Relaxed structures: Y4RuIr

One point defect at a time was put into Y4RuIr: Y vacancy (12-fold site); Y vacancy (4-fold site); Ru vacancy. The perfect cell has 24 atoms. Its lattice was held, and the atoms relaxed.

A neutral Y vacancy (12-fold site) in Y4RuIr (C2/c), 24-atom cell, relaxed in r2SCAN:
23
Lattice="-0.8565 -6.4795 -5.1833 -0.8565 6.4795 -5.1833 8.9725 0 -0.0459" pbc="T T T"
Y 3.534 -1.148 -9.113
Y 0.035 -0.841 -9.093
Ru 6.315 0.053 -9.042
Ir 1.917 1.618 -8.976
Y 4.65 2.381 -8.247
Y 6.479 -2.265 -7.162
Ru 4.587 -0.265 -6.75
Y 7.492 0.909 -6.651
Ir 0.281 -1.826 -6.463
Y 1.961 0.641 -6.35
Y 7.145 4.207 -5.697
Y 3.056 -2.467 -5.573
Y 0.034 -4.194 -4.693
Y 5.119 0.37 -4.17
Ir 7.489 1.894 -3.944
Y -0.355 -0.841 -3.826
Ru 2.469 -0.325 -3.835
Y 1.162 2.203 -3.154
Y 2.493 -2.409 -2.063
Ir 5.388 -1.391 -1.674
Ru 0.805 -0.085 -1.3
Y 3.549 0.654 -1.231
Y 7.061 0.832 -1.242

A neutral Y vacancy (12-fold site) in Y4RuIr (C2/c), 24-atom cell, relaxed in PBEsol:
23
Lattice="-0.8814 -6.3995 -5.1319 -0.8814 6.3995 -5.1319 8.8479 0 0.0182" pbc="T T T"
Y 3.401 -1.134 -8.983
Y -0.025 -0.851 -9.006
Ru 6.162 0.036 -8.909
Ir 1.819 1.574 -8.854
Y 4.53 2.345 -8.097
Y 6.352 -2.238 -7.048
Ru 4.477 -0.245 -6.635
Y 7.362 0.906 -6.543
Ir 0.257 -1.808 -6.387
Y 1.877 0.628 -6.244
Y 6.984 4.159 -5.595
Y 3.008 -2.451 -5.478
Y -0.012 -4.144 -4.648
Y 5.016 0.426 -4.096
Ir 7.4 1.887 -3.861
Y -0.413 -0.836 -3.779
Ru 2.408 -0.344 -3.765
Y 1.167 2.182 -3.101
Y 2.419 -2.403 -2.012
Ir 5.297 -1.378 -1.64
Ru 0.77 -0.073 -1.287
Y 3.486 0.647 -1.193
Y 6.928 0.848 -1.169

A neutral Y vacancy (4-fold site) in Y4RuIr (C2/c), 24-atom cell, relaxed in r2SCAN:
23
Lattice="-0.8565 -6.4795 -5.1833 -0.8565 6.4795 -5.1833 8.9725 0 -0.0459" pbc="T T T"
Ru 6.477 -0.158 -9.113
Y 0.495 -0.598 -9.015
Y 4.221 1.763 -8.598
Y 5.973 -2.38 -7.345
Y 7.097 0.857 -6.649
Ru 4.418 0.01 -6.462
Ir -0.241 -1.642 -6.442
Y 1.646 1.097 -6.242
Y 2.487 -2.058 -5.702
Y 7.895 3.956 -5.576
Y 4.569 2.567 -4.896
Y -0.447 -4.066 -4.506
Y 5.455 -0.821 -4.112
Ir 2.304 -4.313 -3.792
Ru 2.766 0.191 -3.838
Ir 7.12 1.677 -3.771
Y -0.057 -0.803 -3.705
Y 0.863 2.358 -2.9
Ir 6.705 -2.631 -2.252
Y 2.864 -2.039 -2.121
Y 3.678 1.166 -1.372
Y 7.05 0.152 -1.21
Ru 1.073 0.055 -1.134

A neutral Y vacancy (4-fold site) in Y4RuIr (C2/c), 24-atom cell, relaxed in PBEsol:
23
Lattice="-0.8814 -6.3995 -5.1319 -0.8814 6.3995 -5.1319 8.8479 0 0.0182" pbc="T T T"
Ru 6.32 -0.18 -8.97
Y 0.451 -0.59 -8.915
Y 4.087 1.738 -8.488
Y 5.819 -2.367 -7.222
Y 6.957 0.861 -6.543
Ir -0.307 -1.619 -6.364
Ru 4.303 0.012 -6.373
Y 1.561 1.091 -6.15
Y 2.415 -2.032 -5.621
Y 7.769 3.9 -5.457
Y 4.462 2.544 -4.809
Y -0.507 -4.011 -4.484
Y 5.383 -0.817 -4.047
Ru 2.714 0.195 -3.777
Ir 2.207 -4.238 -3.712
Ir 7.008 1.639 -3.684
Y -0.062 -0.805 -3.642
Y 0.846 2.334 -2.861
Ir 6.568 -2.609 -2.163
Y 2.858 -2.006 -2.063
Y 3.634 1.174 -1.333
Ru 1.055 0.061 -1.111
Y 6.913 0.133 -1.14

A neutral Ru vacancy in Y4RuIr (C2/c), 24-atom cell, relaxed in r2SCAN:
23
Lattice="-0.8565 -6.4795 -5.1833 -0.8565 6.4795 -5.1833 8.9725 0 -0.0459" pbc="T T T"
Y 0.137 -0.771 -9.111
Y 3.594 -0.771 -9.065
Ru 6.352 0.109 -9.111
Y 4.649 2.337 -8.321
Y 6.352 -2.154 -7.288
Y 1.642 3.913 -7.167
Y 7.503 0.95 -6.572
Ir 4.386 4.742 -6.569
Ru 4.654 0.003 -6.486
Ir 0.202 -1.738 -6.424
Y 1.971 0.584 -6.364
Y 2.947 -2.567 -5.826
Y 7.209 4.325 -5.751
Y -0.061 -4.143 -4.671
Y 4.536 2.367 -4.719
Y 5.539 -0.807 -4.059
Ir 2.722 -4.82 -3.905
Ir 7.209 1.823 -3.928
Y -0.095 -0.807 -3.75
Y 0.908 2.367 -3.091
Y 3.474 0.584 -1.446
Ru 0.791 0.003 -1.324
Y 6.914 0.95 -1.283

A neutral Ru vacancy in Y4RuIr (C2/c), 24-atom cell, relaxed in PBEsol:
23
Lattice="-0.8814 -6.3995 -5.1319 -0.8814 6.3995 -5.1319 8.8479 0 0.0182" pbc="T T T"
Y 0.082 -0.782 -9.031
Ru 6.199 0.095 -8.965
Y 3.469 -0.782 -8.917
Y 4.528 2.304 -8.182
Y 6.221 -2.141 -7.168
Y 1.553 3.89 -7.098
Y 7.359 0.933 -6.46
Ir 4.267 4.677 -6.451
Ir 0.165 -1.722 -6.366
Ru 4.547 0.013 -6.38
Y 1.878 0.606 -6.275
Y 2.879 -2.51 -5.718
Y 7.059 4.259 -5.63
Y -0.095 -4.096 -4.634
Y 4.42 2.327 -4.63
Y 5.442 -0.8 -3.971
Ir 2.657 -4.751 -3.842
Ir 7.081 1.802 -3.833
Y -0.128 -0.8 -3.713
Y 0.894 2.327 -3.055
Y 3.436 0.606 -1.409
Ru 0.767 0.013 -1.304
Y 6.803 0.933 -1.206
